Relaxed structures: HfTa2Nb2N5

Biaxial strain was applied to HfTa2Nb2N5 in the (001) plane. Positive strain is tensile. The atoms and the rest of the lattice relaxed, so that the only stress is the imposed one.

HfTa2Nb2N5 (I4mm), -1.6% biaxial strain in the (001) plane, relaxed in PBEsol (VASP):
{"group": "I4mm", "cell": {"a": 3.047, "c": 22.482}, "sites": [["Hf", "2a", 0, 0, 0.7018], ["N", "2a", 0, 0, 0.1984], ["N", "2a", 0, 0, 0.4057], ["N", "2a", 0, 0, 0.6049], ["N", "2a", 0, 0, 0.7971], ["N", "2a", 0, 0, 0.9932], ["Nb", "2a", 0, 0, 0.3055], ["Nb", "2a", 0, 0, 0.5068], ["Ta", "2a", 0, 0, 0.093], ["Ta", "2a", 0, 0, 0.8935]]}

HfTa2Nb2N5 (I4mm), -0.8% biaxial strain in the (001) plane, relaxed in PBEsol (VASP):
{"group": "I4mm", "cell": {"a": 3.072, "c": 22.398}, "sites": [["Hf", "2a", 0, 0, 0.7018], ["N", "2a", 0, 0, 0.1985], ["N", "2a", 0, 0, 0.4055], ["N", "2a", 0, 0, 0.6048], ["N", "2a", 0, 0, 0.7975], ["N", "2a", 0, 0, 0.9934], ["Nb", "2a", 0, 0, 0.3051], ["Nb", "2a", 0, 0, 0.5065], ["Ta", "2a", 0, 0, 0.0931], ["Ta", "2a", 0, 0, 0.8938]]}

HfTa2Nb2N5 (I4mm), +0.8% biaxial strain in the (001) plane, relaxed in PBEsol (VASP):
{"group": "I4mm", "cell": {"a": 3.122, "c": 22.234}, "sites": [["Hf", "2a", 0, 0, 0.702], ["N", "2a", 0, 0, 0.1983], ["N", "2a", 0, 0, 0.4048], ["N", "2a", 0, 0, 0.6044], ["N", "2a", 0, 0, 0.7983], ["N", "2a", 0, 0, 0.9939], ["Nb", "2a", 0, 0, 0.3043], ["Nb", "2a", 0, 0, 0.5057], ["Ta", "2a", 0, 0, 0.0936], ["Ta", "2a", 0, 0, 0.8946]]}

HfTa2Nb2N5 (I4mm), +1.6% biaxial strain in the (001) plane, relaxed in PBEsol (VASP):
{"group": "I4mm", "cell": {"a": 3.146, "c": 22.144}, "sites": [["Hf", "2a", 0, 0, 0.7021], ["N", "2a", 0, 0, 0.1982], ["N", "2a", 0, 0, 0.4044], ["N", "2a", 0, 0, 0.6042], ["N", "2a", 0, 0, 0.7988], ["N", "2a", 0, 0, 0.9943], ["Nb", "2a", 0, 0, 0.3038], ["Nb", "2a", 0, 0, 0.5053], ["Ta", "2a", 0, 0, 0.0939], ["Ta", "2a", 0, 0, 0.895]]}

HfTa2Nb2N5 (I4mm), +1.6% biaxial strain in the (001) plane, other dimensions held, relaxed in PBEsol (VASP):
{"group": "I4mm", "cell": {"a": 3.146, "c": 22.32}, "sites": [["Hf", "2a", 0, 0, 0.702], ["N", "2a", 0, 0, 0.1983], ["N", "2a", 0, 0, 0.4047], ["N", "2a", 0, 0, 0.6043], ["N", "2a", 0, 0, 0.7984], ["N", "2a", 0, 0, 0.994], ["Nb", "2a", 0, 0, 0.3043], ["Nb", "2a", 0, 0, 0.5057], ["Ta", "2a", 0, 0, 0.0935], ["Ta", "2a", 0, 0, 0.8946]]}
